Computed properties of MnRhPd6 (P4/mmm)

This crystal was derived from CrRhPd6 (P4/mmm) by replacing Cr by Mn.

We optimised the atoms and lattice with plane-wave PBEsol in GPAW, keeping the symmetry. For comparison we relaxed it with the machine-learned potential SevenNet-l3i5.

Computing times, on virtual CPUs of a shared AMD EPYC server
Method | k-points | One run
PBEsol (GPAW) | 6×6×4 | 6.2 min on 8 CPUs
r2SCAN (our DFT code) | 6×6×4 | not given
MS-PBEl (VASP) | 6×6×4 | not given
SevenNet-l3i5 | n/a | under 1 s on 1 CPU
PBEsol+DMFT (w2dynamics) | 12×8×8 | not given
One run is the wall time to compute the 16-atom cell from scratch, at fixed geometry with those k-points, plus any analysis of its bands, orbitals and charges, which differs between methods. DMFT's k-points and times are for primitive cells, which can have fewer atoms, and one run covers its bands and all the iterations of its loop.

The formation energy's elemental references include antiferromagnetic fcc Mn. Bulk MnRhPd6 was computed with one antiparallel order, which can lower its symmetry. At its relaxed geometry under PBEsol, the parallel order ends about 35 meV per magnetic atom higher, and no other order was tried.

data_MnRhPd6
_symmetry_space_group_name_H-M 'P4/mmm'
_symmetry_Int_Tables_number 123
_cell_length_a 5.452
_cell_length_b 5.452
_cell_length_c 3.87
_cell_angle_alpha 90
_cell_angle_beta 90
_cell_angle_gamma 90
loop_
_atom_site_label
_atom_site_fract_x
_atom_site_fract_y
_atom_site_fract_z
Mn1 0 0 0
Rh1 0.5 0.5 0
Pd1 0 0.5 0
Pd2 0.2491 0.2491 0.5

Property | Method and value
Formation energy (eV/atom) | SevenNet-l3i5 gives −0.073
Volume per atom (Å³) | SevenNet-l3i5 gives 15.05
Bulk modulus (GPa) | SevenNet-l3i5 gives 159

The hybrid HSE06 in our DFT code has no result, as its electronic state failed the program's own checks. The hybrid HSE12 in our DFT code has no result, as its electronic state failed the program's own checks. Dynamical mean-field theory (PBEsol+DMFT in w2dynamics; U = 6 eV and J = 0.76 eV on Mn d; U = 5.1 eV and J = 0.7 eV on Pd d; U = 4.5 eV and J = 0.67 eV on Rh d) describes the paramagnet at 600 K. Such results depend on U and J. The paramagnet is a metal whose carriers scatter off the localised d electrons of Mn, so no mass enhancement is given. It has unscreened d moments of up to 4.1 μB.

At 0 K, r2SCAN in our DFT code finds no imaginary vibration at the zone centre.